Relaxed structures: K2Cr2O7

One point defect at a time was put into K2Cr2O7: O vacancy (site 4 of 4); Cr vacancy. The perfect cell has 44 atoms. Its lattice was held, and the atoms relaxed.

K2Cr2O7 (C2/c), relaxed in HSE06:
{"group": "C2/c", "cell": {"a": 13.26, "b": 7.508, "c": 7.509, "beta": 91.04}, "sites": [["Cr", "8f", 0.1025, 0.3216, 0.8654], ["K", "8f", 0.147, 0.1458, 0.3619], ["O", "4e", 0, 0.4178, 0.75], ["O", "8f", 0.0623, 0.1966, 0.0212], ["O", "8f", 0.1642, 0.2019, 0.7288], ["O", "8f", 0.1718, 0.4766, 0.9421]]}

K2Cr2O7 (C2/c), relaxed in PBEsol:
{"group": "C2/c", "cell": {"a": 13.026, "b": 7.385, "c": 7.42, "beta": 91.54}, "sites": [["Cr", "8f", 0.1032, 0.3253, 0.8679], ["K", "8f", 0.1466, 0.1428, 0.363], ["O", "4e", 0, 0.4295, 0.75], ["O", "8f", 0.0601, 0.1946, 0.0238], ["O", "8f", 0.1659, 0.2024, 0.7278], ["O", "8f", 0.1762, 0.4807, 0.9518]]}

K2Cr2O7 (C2/c), relaxed in r2SCAN:
{"group": "C2/c", "cell": {"a": 12.976, "b": 7.37, "c": 7.425, "beta": 91.89}, "sites": [["Cr", "8f", 0.1033, 0.3263, 0.3685], ["K", "8f", 0.1461, 0.1446, 0.8625], ["O", "4e", 0, 0.4336, 0.25], ["O", "8f", 0.059, 0.1951, 0.522], ["O", "8f", 0.1651, 0.2035, 0.2285], ["O", "8f", 0.1773, 0.4797, 0.4543]]}

A neutral O vacancy (site 4 of 4) in K2Cr2O7 (C2/c), 44-atom cell, spin-polarized, relaxed in HSE06:
43
Lattice="0 -7.5077 0 -6.6298 3.7539 -0.0517 0.3904 0 -15.0135" pbc="T T T"
O -5.393 -2.302 -14.88
O -2.179 -3.396 -14.577
K -1.482 -6.298 -14.051
Cr -1.176 -2.318 -13.978
O -3.976 1.986 -13.334
O 0.093 -3.161 -13.168
O -1.946 -1.388 -12.907
K -4.223 -2.826 -12.391
Cr -5.192 1.5 -12.391
O -0.458 -6.052 -11.46
O -5.494 2.19 -10.959
O -2.067 -4.064 -10.822
Cr -1.076 -5.178 -10.278
K -1.453 -1.294 -10.159
O -4.109 -2.031 -9.697
O 0.221 -4.365 -9.415
O -1.847 -6.141 -9.262
K -4.337 -4.725 -8.572
Cr -5.012 -1.256 -8.623
O -4.202 -0.051 -7.996
O -0.554 -1.436 -7.598
O -5.489 -2.28 -7.492
O -2.04 -3.556 -7.138
Cr -1.156 -2.41 -6.483
K -1.753 1.085 -6.483
O -4.28 2.227 -5.798
O -6.467 0.598 -5.656
O -2.031 -1.536 -5.473
K -4.558 -2.675 -4.835
Cr -5.127 1.328 -4.782
O -4.228 0.163 -4.196
O -0.729 -6.02 -3.92
O -5.702 2.263 -3.623
O -2.14 -3.869 -3.381
Cr -1.295 -5.061 -2.771
K -1.953 -1.061 -2.686
O -4.474 -2.323 -2.118
O -2.195 -5.926 -1.771
O 0.035 -4.383 -1.85
Cr -5.245 -1.394 -1.074
K -4.73 2.597 -1.014
O -4.28 -0.259 -0.549
O -0.947 -1.387 -0.115

A neutral Cr vacancy in K2Cr2O7 (C2/c), 44-atom cell, spin-polarized, relaxed in r2SCAN:
43
Lattice="0 -7.3697 0 -6.4881 3.6849 -0.0017 0.4939 0 -14.8417" pbc="T T T"
O -5.204 -2.22 -14.699
O -1.793 -3.542 -14.574
Cr -0.898 -2.405 -13.89
K -1.454 1.074 -13.759
O -3.942 2.248 -13.171
O 0.432 -3.187 -13.032
O -1.769 -1.564 -12.826
K -4.304 -2.559 -12.099
Cr -4.764 1.311 -12.148
O -3.8 0.193 -11.526
O -0.461 -5.883 -11.2
O -5.399 2.256 -11.002
O -1.941 -3.783 -10.435
K -1.618 -1.037 -10.104
Cr -0.991 -5.001 -9.94
O -4.41 -1.99 -9.299
O -6.17 -0.629 -9.074
O -1.862 -5.977 -8.967
K -4.278 2.574 -8.565
O -5.468 -2.234 -7.641
O -0.468 -1.429 -7.612
O -3.907 -0.94 -7.648
O -2.157 -3.412 -7.039
Cr -1.111 -2.346 -6.454
K -1.566 -6.163 -6.357
O -4.142 2.107 -5.85
O 0.168 -3.213 -5.592
O -1.855 -1.381 -5.397
K -4.331 -2.625 -4.845
Cr -4.976 1.254 -4.759
O -4.052 0.122 -4.107
O -0.551 -5.915 -3.856
O -5.541 2.266 -3.637
O -2.142 -3.828 -3.424
Cr -1.203 -4.939 -2.746
K -1.783 -1.041 -2.683
O -4.275 -2.161 -2.056
O -6.402 -0.443 -1.859
O -2.052 -5.839 -1.714
K -4.551 -4.727 -1.05
Cr -5.088 -1.255 -0.998
O -4.134 -0.133 -0.37
O -0.792 -1.383 -0.147
